Computed properties of Nb2MoWPt2Al10 (Fmm2)

Nb2MoWPt2Al10 was built from NbMoPtAl5 (Pmm2; itself made from NbMoAl6 by substitution) by replacing 50% of the Mo by W in an ordered pattern.

The geometry is from r2SCAN (VASP, 450 eV cutoff) under symmetry constraints. Values from PBEsol (VASP) and the machine-learned potential PET-OMat-S follow a separate relaxation.

Computing times, on virtual CPUs of a shared Intel Xeon server
Method | k-points | One run
r2SCAN (VASP) | 6×6×6 | not given
r2SCAN (GPAW) | 6×6×6 | 15 min on 8 CPUs
PBEsol (VASP) | 6×6×6 | not given
MS-B86bl (VASP) | 6×6×6 | not given
PET-OMat-S | n/a | under 1 s on 1 CPU
One run is the wall time to compute the 16-atom cell from scratch, at fixed geometry with those k-points, plus any analysis of its bands, orbitals and charges, which differs between methods.

The density of states is a broadened average over interpolated bands, and can be 20% or more from the value at the Fermi level itself. The k-mesh alone can make changes of about 3% in the density of states, so its trend here is hardly resolved.

data_Nb2MoWPt2Al10
_symmetry_space_group_name_H-M 'Fmm2'
_symmetry_Int_Tables_number 42
_cell_length_a 7.413
_cell_length_b 7.558
_cell_length_c 17.444
_cell_angle_alpha 90
_cell_angle_beta 90
_cell_angle_gamma 90
loop_
_atom_site_label
_atom_site_fract_x
_atom_site_fract_y
_atom_site_fract_z
Al1 0.25 0.25 0.4892
Al2 0 0 0.7624
Al3 0 0 0.2622
Al4 0.2502 0 0.122
Al5 0.249 0 0.3769
Al6 0 0.2495 0.1227
Nb1 0.25 0.25 0.2447
W1 0 0 0.0055
Mo1 0 0 0.5055
Pt1 0 0.2509 0.3767

Formation energy (eV/atom): r2SCAN gives −0.489, PBEsol gives −0.440, PET-OMat-S gives −0.441
Volume per atom (Å³): r2SCAN gives 15.27, PBEsol gives 15.17, PET-OMat-S gives 15.60
Bulk modulus (GPa): PET-OMat-S gives 146
Density of states within 0.4 eV of E_F (states/eV per atom): r2SCAN gives 0.42, PBEsol gives 0.45

It has no band gap in r2SCAN.

At 0 K, PET-OMat-S finds no imaginary vibration in a supercell of 64 atoms.